Relaxed structures: RhNiAs

Films of RhNiAs with (100) faces were cut to different thicknesses. Each has the bulk's composition, and bare surfaces. The in-plane lattice was held at the bulk's, and all atoms relaxed.

RhNiAs (P4/nmm), relaxed in PBEsol:
{"group": "P4/nmm", "origin": 2, "cell": {"a": 3.557, "c": 6.108}, "sites": [["As", "2c", 0.25, 0.25, 0.7483], ["Ni", "2a", 0.25, 0.75, 0], ["Rh", "2c", 0.25, 0.25, 0.3618]]}

The (100) surface of RhNiAs (P4/nmm), 3.6 Å film, relaxed in PBEsol:
6
Lattice="3.5567 0 0 0 6.1076 0 0 0 14.7783" pbc="T T F"
As 1.778 1.576 6.357
Ni 0 6.014 6.566
Rh 1.778 3.991 6.888
Rh 0 2.116 7.89
Ni 1.778 0.094 8.213
As 0 4.531 8.421

The (100) surface of RhNiAs (P4/nmm), 5.3 Å film, relaxed in PBEsol:
9
Lattice="3.5567 0 0 0 6.1076 0 0 0 16.5567" pbc="T T F"
As 1.778 1.521 6.448
Ni 0 0.048 6.551
Rh 1.778 3.887 6.796
Ni 1.778 0.051 8.278
Rh 0 2.129 8.278
As 0 4.558 8.278
Rh 1.778 3.887 9.761
Ni 0 0.048 10.006
As 1.778 1.521 10.108

The (100) surface of RhNiAs (P4/nmm), 7.1 Å film, relaxed in PBEsol:
12
Lattice="3.5567 0 0 0 6.1076 0 0 0 18.335" pbc="T T F"
Ni 0 0.059 6.528
As 1.778 1.549 6.46
Rh 1.778 3.924 6.789
Ni 1.778 0.062 8.291
Rh 0 2.157 8.254
As 0 4.57 8.251
Ni 0 6.045 10.044
As 1.778 1.538 10.084
Rh 1.778 3.951 10.081
Rh 0 2.184 11.546
Ni 1.778 6.049 11.807
As 0 4.559 11.875

The (100) surface of RhNiAs (P4/nmm), 8.9 Å film, relaxed in PBEsol:
15
Lattice="3.5567 0 0 0 6.1076 0 0 0 20.1133" pbc="T T F"
Ni 0 0.055 6.536
As 1.778 1.534 6.457
Rh 1.778 3.9 6.787
Ni 1.778 0.037 8.281
Rh 0 2.153 8.268
As 0 4.56 8.256
As 1.778 1.53 10.057
Rh 1.778 3.901 10.057
Ni 0 6.065 10.057
Ni 1.778 0.037 11.832
Rh 0 2.153 11.845
As 0 4.56 11.857
Rh 1.778 3.9 13.327
Ni 0 0.055 13.577
As 1.778 1.534 13.656
